Relaxed structures: K4NaCl5

One point defect at a time was put into K4NaCl5: K vacancy; K interstitial; H interstitial. The perfect cell has 30 atoms. Its lattice was held, and the atoms relaxed.

K4NaCl5 (I4/m), relaxed in PBEsol (GPAW):
{"group": "I4/m", "cell": {"a": 9.631, "c": 6.135}, "sites": [["Cl", "2b", 0, 0, 0.5], ["Cl", "8h", 0.0932, 0.284, 0], ["K", "8h", 0.0962, 0.2987, 0.5], ["Na", "2a", 0, 0, 0]]}

A neutral K vacancy in K4NaCl5 (I4/m), 30-atom cell, spin-polarized, relaxed in PBEsol (GPAW):
29
Lattice="0 9.6314 0 9.6314 0 0 -4.8157 4.8157 -9.2023" pbc="T T T"
K 1.947 3.892 -6.154
K 3.942 7.714 -6.168
Na 0.001 9.611 -6.175
K 5.779 11.554 -6.163
Cl 4.818 4.816 -6.071
K -1.943 5.768 -6.147
Cl 0.919 6.885 -6.13
Cl -2.693 8.738 -6.078
Cl 2.758 10.538 -6.14
Cl -0.881 12.376 -6.126
Cl 5.735 2.07 -3.072
Cl 2.123 3.922 -3.124
Cl 7.573 5.722 -3.062
Cl 3.935 7.56 -3.076
Cl 0.002 9.632 -3.131
K 2.873 10.584 -3.055
K -0.873 2.899 -3.034
Na 4.817 4.796 -3.027
K 0.963 6.739 -3.039
K 6.762 8.708 -3.048
Na 9.526 0.12 0
Cl 2.652 0.718 0
K 5.585 1.894 0
Cl 8.562 2.688 0
Cl 4.929 4.79 0
K 7.806 5.722 0
Cl 0.851 7.192 0
K 3.881 7.561 0
Cl 6.842 8.717 0

A neutral K interstitial in K4NaCl5 (I4/m), 30-atom cell, relaxed in PBEsol (GPAW):
31
Lattice="0 9.6314 0 9.6314 0 0 -4.8157 4.8157 -9.2023" pbc="T T T"
Cl -3.912 11.631 -9.157
K 0.897 6.654 -9.129
K -2.979 8.611 -9.08
K 2.86 10.548 -9.146
K -0.944 12.43 -9.145
Cl 2.045 13.485 -9.058
Cl -0.045 9.529 -8.817
K -1.718 5.477 -6.362
K 3.59 7.805 -6.371
Cl 4.841 4.858 -6.319
Cl 2.718 10.588 -6.1
K 5.719 11.51 -6.103
Cl -0.913 12.237 -6.102
K 1.934 3.862 -6.032
Cl 0.855 6.829 -6.049
Cl -2.854 8.563 -5.988
Na -0.024 9.573 -5.989
Na 5.731 6.605 -4.634
K -0.994 2.804 -3.084
Cl 7.59 5.714 -3.068
Cl 3.917 7.597 -3.072
K 2.85 10.529 -3.082
Cl 5.722 1.886 -3.022
Cl 1.84 3.815 -2.969
K 0.919 6.715 -3.002
Cl 0.038 9.587 -3.039
K 6.867 8.814 -2.805
K 4.651 4.572 -2.587
Cl 2.751 0.85 -0.078
Cl 8.636 2.703 -0.087
Na 0.016 9.588 -0.031

A neutral H interstitial in K4NaCl5 (I4/m), 30-atom cell, spin-polarized, relaxed in PBEsol (GPAW):
{"group": "I-4", "cell": {"a": 9.631, "c": 18.405}, "sites": [["Cl", "2b", 0, 0, 0.5], ["Cl", "4e", 0, 0, 0.1663], ["Cl", "8g", 0.0925, 0.2843, 0.6666], ["Cl", "8g", 0.0933, 0.284, 0.9996], ["Cl", "8g", 0.0936, 0.2821, 0.3338], ["H", "2c", 0, 0.5, 0.25], ["K", "8g", 0.0958, 0.2986, 0.8332], ["K", "8g", 0.096, 0.2988, 0.5002], ["K", "8g", 0.0977, 0.2973, 0.1659], ["Na", "2a", 0, 0, 0], ["Na", "4e", 0, 0, 0.3335]]}
